Magnetic moments of BaNiGeO4 (P212121)

The starting structure is that of SrPbGeO4 (P212121), with Pb replaced by Ni, and Sr replaced by Ba.

Method
VASP relaxed the atoms and the lattice in PBE+U, with PBE PAW potentials (O, Ni_pv, Ge_d, Ba_sv_GW), a 520 eV cutoff, Gaussian smearing of 0.05 eV, U = 6.2 eV on Ni d and 5×3×3 k-points along the computed cell's own vectors. r2SCAN was run once at that geometry, with no U, from the same starting spins. The spins are collinear and spin–orbit coupling is left out, so no moment has an orbital part. An atom's moment is the part within a sphere round it, so the atoms' moments needn't add up to the cell's. In a test, such moments on V to Ni lay typically 0.2 to 0.4 μB from measured ordered moments. In a test, a search of spin orders like the one below ended with antiparallel spins for three in four known antiferromagnets, and with parallel ones for seven in eight ferromagnets.

Computing times, on virtual CPUs of a shared Intel Xeon server
Method | k-points | Work | Runs | Total CPU time
PBE+U (VASP) | 5×3×3 | 1 cell of 28 atoms, relaxed | 6 | 7.2 h
r2SCAN (VASP) | 5×3×3 | 1 cell of 28 atoms, fixed geometry | 1 | 95 min
A total includes any relaxation, mostly from another method's geometry, and further runs for band edges, spin states, other properties or references, whose cells and meshes can differ.

The atoms moved far, or the cell changed much in shape, as it relaxed. So its bonds may not be those of the starting structure. The PBE+U formation energy is against the pure elements, each relaxed by the same method but with no U on Ni. It includes the fitted corrections of Wang et al. (2021) that the Materials Project uses: −0.687 eV for each O and −2.541 eV for each Ni. In a test on known compounds, such values lay typically 0.05 eV per atom from measured enthalpies, and over 0.18 in one case of ten. It doesn't show whether the crystal is stable against other compounds.

Structure
The crystal is orthorhombic (P212121). Its 28-atom cell in fractional coordinates:
a, b, c = 5.004, 9.25, 9.358 Å; α, β, γ = 90°, 90°, 90°
O 0.4378 0.9413 0.8726
O 0.9378 0.5587 0.1274
O 0.0622 0.0587 0.3726
O 0.5622 0.4413 0.6274
O 0.9207 0.9813 0.0248
O 0.4207 0.5187 0.9752
O 0.5793 0.0187 0.5248
O 0.0793 0.4813 0.4752
O 0.4964 0.8135 0.1693
O 0.9964 0.6865 0.8307
O 0.0036 0.1865 0.6693
O 0.5036 0.3135 0.3307
O 0.4699 0.1217 0.1295
O 0.9699 0.3783 0.8705
O 0.0301 0.8783 0.6295
O 0.5301 0.6217 0.3705
Ni 0.449 0.1023 0.3481
Ni 0.949 0.3977 0.6519
Ni 0.051 0.8977 0.8481
Ni 0.551 0.6023 0.1519
Ge 0.5706 0.9546 0.0499
Ge 0.0706 0.5454 0.9501
Ge 0.9294 0.0454 0.5499
Ge 0.4294 0.4546 0.4501
Ba 0.5275 0.7393 0.6775
Ba 0.0275 0.7607 0.3225
Ba 0.9725 0.2607 0.1775
Ba 0.4725 0.2393 0.8225

Spin moments in μB, in the same order of atoms:
PBE+U: −0.04 −0.04 0.04 0.04 −0.03 −0.03 0.03 0.03 −0.04 −0.04 0.04 0.04 0.01 0.01 −0.01 −0.01 1.77 1.77 −1.77 −1.77 0.00 0.00 0.00 0.00 0.00 0.00 0.00 0.00
r2SCAN: −0.07 −0.07 0.07 0.07 −0.06 −0.06 0.06 0.06 −0.06 −0.06 0.06 0.06 0.02 0.02 −0.02 −0.02 1.64 1.64 −1.64 −1.64 0.00 0.00 0.00 0.00 0.00 0.00 0.00 0.00

Results
Net spin moment of the 28-atom cell: PBE+U gives 0.00 μB, r2SCAN gives 0.00 μB
Formation energy: PBE+U gives −2.223 eV/atom
Volume: PBE+U gives 15.47 Å³ per atom

In PBE+U the state given has antiparallel spins that cancel, and a gap at the computed k-points. Its spins started with sizes of 3 μB on Ni. The crystal was first relaxed from a start with parallel spins, and two other patterns of signs were then tried at that geometry. The lower lay 1 meV per atom of Ni below the first state, so it was relaxed in its turn and is the one given. The first had parallel spins, with a net moment of 8.00 μB for this cell. So small a difference leaves the true order open. The relaxation kept the symmetry of the atoms and their starting spins. Any distortions of under 0.02 Å were then averaged out.